Relaxed structures: PtPd5GeSi2

In PtPd5GeSi2, one Pd atom in 20 (site 3 of 3) was replaced by Cu, Zn or Cd. All runs used one cell of 36 atoms, in which the atoms and the lattice relaxed.

PtPd5GeSi2 (Amm2), relaxed in r2SCAN:
{"group": "Amm2", "cell": {"a": 3.608, "b": 11.039, "c": 6.619}, "sites": [["Ge", "2b", 0.5, 0, 0.991], ["Pd", "2b", 0.5, 0, 0.389], ["Pd", "4d", 0, 0.1358, 0.1327], ["Pd", "4e", 0.5, 0.2093, 0.824], ["Pt", "2a", 0, 0, 0.7206], ["Si", "4d", 0, 0.1648, 0.493]]}

PtPd5GeSi2 (Amm2), relaxed in PBEsol:
{"group": "Amm2", "cell": {"a": 3.527, "b": 11.159, "c": 6.551}, "sites": [["Ge", "2b", 0.5, 0, 0.9959], ["Pd", "2b", 0.5, 0, 0.3902], ["Pd", "4d", 0, 0.1362, 0.1358], ["Pd", "4e", 0.5, 0.2029, 0.8131], ["Pt", "2a", 0, 0, 0.7218], ["Si", "4d", 0, 0.1665, 0.4972]]}

Cu substituting for Pd (site 3 of 3) in PtPd5GeSi2 (Amm2), 1 in 20, relaxed in r2SCAN:
{"group": "Amm2", "cell": {"a": 11.292, "b": 7.045, "c": 13.149}, "sites": [["Cu", "2a", 0, 0, 0.5629], ["Ge", "2a", 0, 0, 0.2458], ["Ge", "2a", 0, 0, 0.7667], ["Ge", "2b", 0.5, 0, 0.0039], ["Ge", "2b", 0.5, 0, 0.4996], ["Pd", "2a", 0, 0, 0.0531], ["Pd", "2b", 0.5, 0, 0.304], ["Pd", "2b", 0.5, 0, 0.8041], ["Pd", "4c", 0.1952, 0, 0.8526], ["Pd", "4c", 0.21, 0, 0.3324], ["Pd", "4c", 0.2946, 0, 0.0954], ["Pd", "4c", 0.2963, 0, 0.5885], ["Pd", "8f", 0.1337, 0.2383, 0.6812], ["Pd", "8f", 0.364, 0.2471, 0.9303], ["Pt", "4d", 0, 0.2212, 0.3977], ["Pt", "4e", 0.5, 0.2485, 0.6383], ["Si", "8f", 0.17, 0.2495, 0.5017], ["Si", "8f", 0.3335, 0.2456, 0.7493]]}

Cu substituting for Pd (site 3 of 3) in PtPd5GeSi2 (Amm2), 1 in 20, relaxed in PBEsol:
{"group": "Amm2", "cell": {"a": 11.324, "b": 6.9, "c": 13.13}, "sites": [["Cu", "2a", 0, 0, 0.5634], ["Ge", "2a", 0, 0, 0.244], ["Ge", "2a", 0, 0, 0.7664], ["Ge", "2b", 0.5, 0, 0.0029], ["Ge", "2b", 0.5, 0, 0.4979], ["Pd", "2a", 0, 0, 0.0521], ["Pd", "2b", 0.5, 0, 0.3041], ["Pd", "2b", 0.5, 0, 0.8044], ["Pd", "4c", 0.1925, 0, 0.8541], ["Pd", "4c", 0.2072, 0, 0.3342], ["Pd", "4c", 0.2974, 0, 0.098], ["Pd", "4c", 0.2997, 0, 0.5904], ["Pd", "8f", 0.134, 0.2375, 0.6803], ["Pd", "8f", 0.3632, 0.2464, 0.9296], ["Pt", "4d", 0, 0.2194, 0.3976], ["Pt", "4e", 0.5, 0.2482, 0.6385], ["Si", "8f", 0.1705, 0.2477, 0.5011], ["Si", "8f", 0.3328, 0.2445, 0.7488]]}

Zn substituting for Pd (site 3 of 3) in PtPd5GeSi2 (Amm2), 1 in 20, relaxed in r2SCAN:
{"group": "Amm2", "cell": {"a": 11.376, "b": 6.99, "c": 13.209}, "sites": [["Ge", "2a", 0, 0, 0.2472], ["Ge", "2a", 0, 0, 0.7733], ["Ge", "2b", 0.5, 0, 0.0046], ["Ge", "2b", 0.5, 0, 0.4986], ["Pd", "2a", 0, 0, 0.0543], ["Pd", "2b", 0.5, 0, 0.3035], ["Pd", "2b", 0.5, 0, 0.8038], ["Pd", "4c", 0.1955, 0, 0.8512], ["Pd", "4c", 0.21, 0, 0.3312], ["Pd", "4c", 0.2962, 0, 0.5866], ["Pd", "4c", 0.297, 0, 0.0982], ["Pd", "8f", 0.1327, 0.2362, 0.68], ["Pd", "8f", 0.3649, 0.2458, 0.9292], ["Pt", "4d", 0, 0.2167, 0.4024], ["Pt", "4e", 0.5, 0.2468, 0.6383], ["Si", "8f", 0.1741, 0.2419, 0.0008], ["Si", "8f", 0.3337, 0.2445, 0.7483], ["Zn", "2a", 0, 0, 0.566]]}

Zn substituting for Pd (site 3 of 3) in PtPd5GeSi2 (Amm2), 1 in 20, relaxed in PBEsol:
{"group": "Amm2", "cell": {"a": 11.41, "b": 6.837, "c": 13.2}, "sites": [["Ge", "2a", 0, 0, 0.2463], ["Ge", "2a", 0, 0, 0.7722], ["Ge", "2b", 0.5, 0, 0.0039], ["Ge", "2b", 0.5, 0, 0.4967], ["Pd", "2a", 0, 0, 0.0541], ["Pd", "2b", 0.5, 0, 0.3033], ["Pd", "2b", 0.5, 0, 0.8045], ["Pd", "4c", 0.193, 0, 0.8515], ["Pd", "4c", 0.2064, 0, 0.3338], ["Pd", "4c", 0.2994, 0, 0.5882], ["Pd", "4c", 0.3001, 0, 0.1005], ["Pd", "8f", 0.1334, 0.2361, 0.679], ["Pd", "8f", 0.3639, 0.2452, 0.9284], ["Pt", "4d", 0, 0.2168, 0.4025], ["Pt", "4e", 0.5, 0.2456, 0.6386], ["Si", "8f", 0.1746, 0.2426, 0.0002], ["Si", "8f", 0.333, 0.2433, 0.748], ["Zn", "2a", 0, 0, 0.5663]]}

Cd substituting for Pd (site 3 of 3) in PtPd5GeSi2 (Amm2), 1 in 20, relaxed in r2SCAN:
{"group": "Amm2", "cell": {"a": 11.228, "b": 7.224, "c": 13.108}, "sites": [["Cd", "2a", 0, 0, 0.5574], ["Ge", "2a", 0, 0, 0.2553], ["Ge", "2a", 0, 0, 0.7661], ["Ge", "2b", 0.5, 0, 0.0047], ["Ge", "2b", 0.5, 0, 0.5013], ["Pd", "2a", 0, 0, 0.0574], ["Pd", "2b", 0.5, 0, 0.3027], ["Pd", "2b", 0.5, 0, 0.8034], ["Pd", "4c", 0.2051, 0, 0.8423], ["Pd", "4c", 0.2087, 0, 0.3391], ["Pd", "4c", 0.2883, 0, 0.5832], ["Pd", "4c", 0.2992, 0, 0.0987], ["Pd", "8f", 0.1345, 0.247, 0.6826], ["Pd", "8f", 0.3674, 0.2472, 0.9312], ["Pt", "4d", 0, 0.2433, 0.3959], ["Pt", "4e", 0.5, 0.2459, 0.6377], ["Si", "8f", 0.1742, 0.2282, 0.0004], ["Si", "8f", 0.3347, 0.248, 0.7503]]}

Cd substituting for Pd (site 3 of 3) in PtPd5GeSi2 (Amm2), 1 in 20, relaxed in PBEsol:
{"group": "Amm2", "cell": {"a": 11.279, "b": 7.04, "c": 13.114}, "sites": [["Cd", "2a", 0, 0, 0.5589], ["Ge", "2a", 0, 0, 0.2535], ["Ge", "2a", 0, 0, 0.7651], ["Ge", "2b", 0.5, 0, 0.0041], ["Ge", "2b", 0.5, 0, 0.4979], ["Pd", "2a", 0, 0, 0.0572], ["Pd", "2b", 0.5, 0, 0.3015], ["Pd", "2b", 0.5, 0, 0.8038], ["Pd", "4c", 0.201, 0, 0.8441], ["Pd", "4c", 0.2042, 0, 0.343], ["Pd", "4c", 0.293, 0, 0.586], ["Pd", "4c", 0.3026, 0, 0.1012], ["Pd", "8f", 0.1352, 0.2472, 0.6816], ["Pd", "8f", 0.3666, 0.2464, 0.9297], ["Pt", "4d", 0, 0.2413, 0.3966], ["Pt", "4e", 0.5, 0.2434, 0.6374], ["Si", "8f", 0.1751, 0.2287, 0.9998], ["Si", "8f", 0.334, 0.246, 0.7492]]}
